Relaxed structures: NiAl

Biaxial strain was applied to NiAl in the (0001) plane. Positive strain is tensile. Indices refer to the conventional cell of the ordered crystal (R-3m). On the cubic axes of the simpler crystal in which Al and Ni aren't told apart, (0001) is of the type {111}. The atoms and the rest of the lattice relaxed, so that the only stress is the imposed one.

NiAl (R-3m), -0.8% biaxial strain in the (0001) plane, relaxed in PBE:
{"group": "R-3m", "cell": {"a": 2.709, "c": 11.757}, "sites": [["Al", "3a", 0, 0, 0], ["Ni", "3b", 0, 0, 0.5]]}

NiAl (R-3m), +0.8% biaxial strain in the (0001) plane, relaxed in PBE:
{"group": "R-3m", "cell": {"a": 2.753, "c": 11.662}, "sites": [["Al", "3a", 0, 0, 0], ["Ni", "3b", 0, 0, 0.5]]}

NiAl (R-3m), +1.6% biaxial strain in the (0001) plane, relaxed in PBE:
{"group": "R-3m", "cell": {"a": 2.775, "c": 11.614}, "sites": [["Al", "3a", 0, 0, 0], ["Ni", "3b", 0, 0, 0.5]]}

NiAl (R-3m), +1.6% biaxial strain in the (0001) plane, other dimensions held, relaxed in PBE:
{"group": "R-3m", "cell": {"a": 2.775, "c": 11.709}, "sites": [["Al", "3a", 0, 0, 0], ["Ni", "3b", 0, 0, 0.5]]}
